Relaxed structures: HgZnS2

One point defect at a time was put into HgZnS2: S vacancy (next to 1 Hg and 3 Zn); Cu interstitial. The perfect cell has 32 atoms. Its lattice was held, and the atoms relaxed.

HgZnS2 (P63mc), relaxed in PBEsol (Quantum ESPRESSO):
{"group": "P6_3mc", "cell": {"a": 3.945, "c": 13.144}, "sites": [["Hg", "2a", 0, 0, 0.4942], ["S", "2a", 0, 0, 0.3039], ["S", "2b", "1/3", "2/3", 0.5756], ["Zn", "2b", "1/3", "2/3", 0.7513]]}

A neutral S vacancy (next to 1 Hg and 3 Zn) in HgZnS2 (P63mc), 32-atom cell, relaxed in PBEsol (Quantum ESPRESSO):
{"group": "P3m1", "cell": {"a": 7.889, "c": 13.144}, "sites": [["Hg", "1a", 0, 0, 0.0019], ["Hg", "1a", 0, 0, 0.622], ["Hg", "3d", 0.0012, 0.5006, 0.0076], ["Hg", "3d", 0.0272, 0.5136, 0.4721], ["S", "1a", 0, 0, 0.1909], ["S", "1b", "1/3", "2/3", 0.9232], ["S", "1c", "2/3", "1/3", 0.4249], ["S", "3d", 0.0021, 0.501, 0.1975], ["S", "3d", 0.0056, 0.5028, 0.6832], ["S", "3d", 0.1421, 0.2841, 0.4325], ["S", "3d", 0.3351, 0.1675, 0.9186], ["Zn", "1b", "1/3", "2/3", 0.7481], ["Zn", "1c", "2/3", "1/3", 0.2513], ["Zn", "3d", 0.1637, 0.3274, 0.256], ["Zn", "3d", 0.3809, 0.1904, 0.7463]]}

A neutral Cu interstitial in HgZnS2 (P63mc), 32-atom cell, relaxed in PBEsol (Quantum ESPRESSO):
{"group": "P3m1", "cell": {"a": 7.889, "c": 13.144}, "sites": [["Cu", "1a", 0, 0, 0.4224], ["Hg", "1c", "2/3", "1/3", 0.0021], ["Hg", "1c", "2/3", "1/3", 0.511], ["Hg", "3d", 0.1658, 0.3316, 0.0015], ["Hg", "3d", 0.1776, 0.3551, 0.51], ["S", "1a", 0, 0, 0.9202], ["S", "1b", "1/3", "2/3", 0.4139], ["S", "1c", "2/3", "1/3", 0.1923], ["S", "1c", "2/3", "1/3", 0.7001], ["S", "3d", 0.0002, 0.5001, 0.9233], ["S", "3d", 0.1664, 0.3327, 0.1914], ["S", "3d", 0.1672, 0.3345, 0.697], ["S", "3d", 0.3344, 0.1672, 0.417], ["Zn", "1a", 0, 0, 0.7457], ["Zn", "1b", "1/3", "2/3", 0.2359], ["Zn", "3d", 0.3343, 0.1671, 0.2412], ["Zn", "3d", 0.5001, 0.0001, 0.7496]]}
